Trigonal Pt5S2Se4Te4 from first principles

The starting structure is that of PtSe2 (P-3m1), with 1/5 of the Se replaced by S and 2/5 of the Se replaced by Te in one ordered arrangement.

Method
Structure relaxed by r2SCAN+D3(BJ) in the program VASP. Also run on that structure: the hybrid HSE06+D3(BJ) (VASP). Relaxed separately: rev-vdW-DF2 (VASP).

Computing times, on virtual CPUs of a shared AMD EPYC server
Method | k-points | One run
r2SCAN+D3(BJ) (VASP) | 10×10×2 | not given
r2SCAN+D3(BJ) (GPAW) | 10×10×2 | 16 min on 8 CPUs
rev-vdW-DF2 (VASP) | 10×10×2 | not given
r2SCAN-L (VASP) | 10×10×2 | not given
HSE06+D3(BJ) (VASP) | 10×10×2 | not given
One run is the wall time to compute the 15-atom cell from scratch, at fixed geometry with those k-points, plus any analysis of its bands, orbitals and charges, which differs between methods. HSE06+D3(BJ) (VASP) takes its exact exchange from every second k-point along each axis.

The formation energy's elemental references include the S8 molecule. HSE06+D3(BJ) tends to make a metal's bands too wide and its moments too large, so a GGA is often nearer to measurement. The density of states is a broadened average over interpolated bands, and can be 20% or more from the value at the Fermi level itself.

Structure
The crystal is trigonal (P3m1). Its primitive cell in POSCAR format:
Pt5S2Se4Te4
1.0
3.8319 0 0
-1.916 3.3186 0
0 0 25.6649
S Se Te Pt
2 4 4 5
Direct
0 0 0.3461
0.6667 0.3333 0.6392
0 0 0.1606
0.6667 0.3333 0.0672
0.6667 0.3333 0.2572
0 0 0.5476
0.6667 0.3333 0.4458
0 0 0.7305
0 0 0.9615
0.6667 0.3333 0.8445
0.3333 0.6667 0.0167
0.3333 0.6667 0.2088
0.3333 0.6667 0.3913
0.3333 0.6667 0.5956
0.3333 0.6667 0.7873

Properties
Method | Formation energy (eV/atom) | Volume per atom (Å³) | Density of states within 0.4 eV of E_F (states/eV per atom)
r2SCAN+D3(BJ) | −0.401 | 21.76 | 0.31
HSE06+D3(BJ) | n/a | n/a | 0.23
rev-vdW-DF2 | −0.353 | 21.63 | 0.35

It has no band gap in r2SCAN+D3(BJ). It has none in HSE06+D3(BJ) either.